Computed properties of Zr6Zn2AlIn3 (I4mm)

This crystal was built from Ti3ZnAl2 (P4/mmm) by replacing 75% of the Al by In in an ordered pattern, then replacing Ti by Zr.

Method
r2SCAN: meta-GGA DFT, gave the structure
HSE06: hybrid DFT, relaxed for itself
PBEsol: plane-wave DFT, relaxed for itself

Computing times, on virtual CPUs of a shared AMD EPYC server
Method | k-points | One run
r2SCAN | 7×7×7 | 2 min on 1 CPU
PBEsol | 7×7×7 | 88 s on 1 CPU
HSE06 | 7×7×7 | 58 s on 16 CPUs
One run is the wall time to compute the 12-atom cell from scratch, at fixed geometry with those k-points, plus any analysis of its bands, orbitals and charges, which differs between methods.

HSE06 tends to make a metal's bands too wide and its moments too large, so a GGA is often nearer to measurement. The density of states is a broadened average over interpolated bands, and can be 20% or more from the value at the Fermi level itself.

Structure
data_Zr6Zn2AlIn3
_symmetry_space_group_name_H-M 'I4mm'
_symmetry_Int_Tables_number 107
_cell_length_a 4.386
_cell_length_b 4.386
_cell_length_c 25.302
_cell_angle_alpha 90
_cell_angle_beta 90
_cell_angle_gamma 90
loop_
_atom_site_label
_atom_site_fract_x
_atom_site_fract_y
_atom_site_fract_z
In1 0 0 0.0861
In2 0 0 0.5862
In3 0 0 0.4119
Al1 0 0 0.9118
Zr1 0 0.5 0.4953
Zr2 0 0.5 0.1779
Zr3 0 0.5 0.3274
Zn1 0 0 0.2515
Zn2 0 0 0.7513

Stability
At 0 K, r2SCAN finds no imaginary vibration at the zone centre.

Properties
Property | r2SCAN | HSE06 | PBEsol
Formation energy (eV/atom) | −0.390 | −0.365 | −0.361
Volume per atom (Å³) | 20.28 | 20.29 | 19.67
Bulk modulus (GPa) | n/a | n/a | 107
Density of states within 0.4 eV of E_F (states/eV per atom) | 0.66 | 0.55 | 0.71
Shear modulus (GPa) | n/a | n/a | 52
Debye temperature from elasticity (K) | n/a | n/a | 328

It has no band gap in r2SCAN, and the states at the Fermi level are mainly Zr d. It has none in HSE06 either.